V8MoWAl2 (I4/mmm)

V8MoWAl2 was modelled from V4MoAl (P4/mmm) by replacing 50% of the Mo by W in an ordered pattern.

How was it computed?
Structure relaxed by r2SCAN in a DFT program. Relaxed separately: the hybrid HSE06, PBEsol and the machine-learned potential PET-OMat-S.

Computing times, on virtual CPUs of a shared Intel Xeon server
Method | k-points | One run
r2SCAN | 8×8×8 | 96 s on 1 CPU
PBEsol | 8×8×8 | 96 s on 1 CPU
r2SCAN+SOC | 8×8×8 | 2.3 min on 4 CPUs
HSE06 | 8×8×8 | 68 s on 16 CPUs
HISS | 8×8×8 | 71 s on 16 CPUs
PET-OMat-S | n/a | under 1 s on 1 CPU
One run is the wall time to compute the 12-atom cell from scratch, at fixed geometry with those k-points, plus any analysis of its bands, orbitals and charges, which differs between methods.

HSE06 tends to make a metal's bands too wide and its moments too large, so a GGA is often nearer to measurement. The density of states is a broadened average over interpolated bands, and can be 20% or more from the value at the Fermi level itself.

What does the calculation predict?
Property | r2SCAN | HSE06 | PBEsol | PET-OMat-S
Formation energy (eV/atom) | −0.135 | −0.162 | −0.112 | −0.107
Volume per atom (Å³) | 13.93 | 13.78 | 13.67 | 14.18
Bulk modulus (GPa) | n/a | n/a | 191 | 170
Density of states within 0.4 eV of E_F (states/eV per atom) | 0.91 | 0.61 | 0.96 | n/a
Shear modulus (GPa) | n/a | n/a | 60 | 54
Debye temperature from elasticity (K) | n/a | n/a | 395 | 378

It has no band gap in r2SCAN, and the states at the Fermi level are mainly V d. It has none in HSE06 or HISS either.

What is known of its stability?
At 0 K, r2SCAN finds no imaginary vibration at the zone centre.

Where are the atoms?
data_V8MoWAl2
_symmetry_space_group_name_H-M 'I4/mmm'
_symmetry_Int_Tables_number 139
_cell_length_a 4.354
_cell_length_b 4.354
_cell_length_c 17.635
_cell_angle_alpha 90
_cell_angle_beta 90
_cell_angle_gamma 90
loop_
_atom_site_label
_atom_site_fract_x
_atom_site_fract_y
_atom_site_fract_z
Al1 0 0.5 0.25
V1 0 0 0.162
V2 0 0 0.3373
V3 0 0.5 0.0874
W1 0 0 0
Mo1 0 0 0.5